Relaxed structures: SiN2

In SiN2, every Si atom was replaced by Ge or Sn. Each began in the structure of SiN2, and the atoms and the lattice relaxed within its symmetry.

SiN2 (Pa-3), relaxed in r2SCAN (VASP):
{"group": "Pa-3", "cell": {"a": 4.441}, "sites": [["N", "8c", 0.0958, 0.5958, 0.9042], ["Si", "4a", 0, 0, 0]]}

SiN2 (Pa-3), relaxed in WC (GPAW):
{"group": "Pa-3", "cell": {"a": 4.453}, "sites": [["N", "8c", 0.0947, 0.5947, 0.9053], ["Si", "4a", 0, 0, 0]]}

SnN2 (Pa-3), relaxed in WC (GPAW):
{"group": "Pa-3", "cell": {"a": 5.085}, "sites": [["N", "8c", 0.0831, 0.5831, 0.9169], ["Sn", "4a", 0, 0, 0]]}

GeN2 (Pa-3), held on the lattice of SiN2, relaxed in r2SCAN (VASP):
{"group": "Pa-3", "cell": {"a": 4.441}, "sites": [["Ge", "4a", 0, 0, 0], ["N", "8c", 0.0918, 0.5918, 0.9082]]}

GeN2 (Pa-3), held on the lattice of SiN2, relaxed in PBEsol (VASP):
{"group": "Pa-3", "cell": {"a": 4.443}, "sites": [["Ge", "4a", 0, 0, 0], ["N", "8c", 0.0911, 0.5911, 0.9089]]}
